Computed properties of PdCoFe4 (P4/mmm)

This crystal was derived from MnCoNi4 (Pmmm) by replacing Mn by Pd, then replacing Ni by Fe.

VASP relaxed the cell in PBEsol, with PBE PAW potentials (Fe, Co, Pd), a 500 eV cutoff, Gaussian smearing of 0.1 eV. A copy was also relaxed with the machine-learned potential SevenNet-l3i5.

Computing times, on virtual CPUs of a shared Intel Xeon server
Method | k-points | One run
PBEsol (VASP) | 14×10×5 | not given
r2SCAN (VASP) | 14×10×5 | not given
SevenNet-l3i5 | n/a | under 1 s on 1 CPU
PBEsol+DMFT (w2dynamics) | 12×12×4 | 10 min on 16 CPUs
One run is the wall time to compute the 6-atom cell from scratch, at fixed geometry with those k-points, plus any analysis of its bands, orbitals and charges, which differs between methods. DMFT's k-points and times are for primitive cells, which can have fewer atoms, and one run covers its bands and all the iterations of its loop.

The cell's proportions changed by 51% as it relaxed. The anisotropy is the energy with the spins across an axis, as a mean over such directions, less that with them along it. Here that axis is the crystal's main axis of symmetry. It is the spin-orbit part alone, with no dipolar or shape energy, for a perfectly ordered crystal at 0 K, from the magnetic force theorem on a finer k-mesh than the one listed (in the first method, 23×23×7). In tests on 17 metals, PBEsol gave the measured sign for 16, but came within a factor of two for only 10. Bulk PdCoFe4 was computed with parallel spins. At its relaxed geometry under PBEsol, the lower of two antiparallel starts ends within 15 meV per magnetic atom, so the true order is left open.

Property | Method and value
Formation energy (eV/atom) | PBEsol gives 0.024, SevenNet-l3i5 gives −0.198
Spin moment per atom (μB) | PBEsol gives 2.11
Volume per atom (Å³) | PBEsol gives 11.84, SevenNet-l3i5 gives 12.16
Magnetocrystalline anisotropy (positive for an easy axis), in meV/atom | PBEsol gives 0.055

It has no band gap in PBEsol, and the states at the Fermi level are mainly Fe d. Dynamical mean-field theory (PBEsol+DMFT in w2dynamics; U = 7.3 eV and J = 0.88 eV on Co d; U = 6.6 eV and J = 0.82 eV on Fe d; U = 5.1 eV and J = 0.7 eV on Pd d) describes the paramagnet at 600 K. Such results depend on U and J. The paramagnet is a bad metal, in which d electrons of Fe scatter too strongly to form quasiparticles, so it has no mass enhancement. It has unscreened d moments of up to 2.3 μB.

At 0 K, SevenNet-l3i5 finds no imaginary vibration in a supercell of 24 atoms. In PBEsol it is unstable against its elements.

data_PdCoFe4
_symmetry_space_group_name_H-M 'P4/mmm'
_symmetry_Int_Tables_number 123
_cell_length_a 2.783
_cell_length_b 2.783
_cell_length_c 9.172
_cell_angle_alpha 90
_cell_angle_beta 90
_cell_angle_gamma 90
loop_
_atom_site_label
_atom_site_fract_x
_atom_site_fract_y
_atom_site_fract_z
Pd1 0 0 0
Co1 0.5 0.5 0.5
Fe1 0 0 0.3466
Fe2 0.5 0.5 0.1896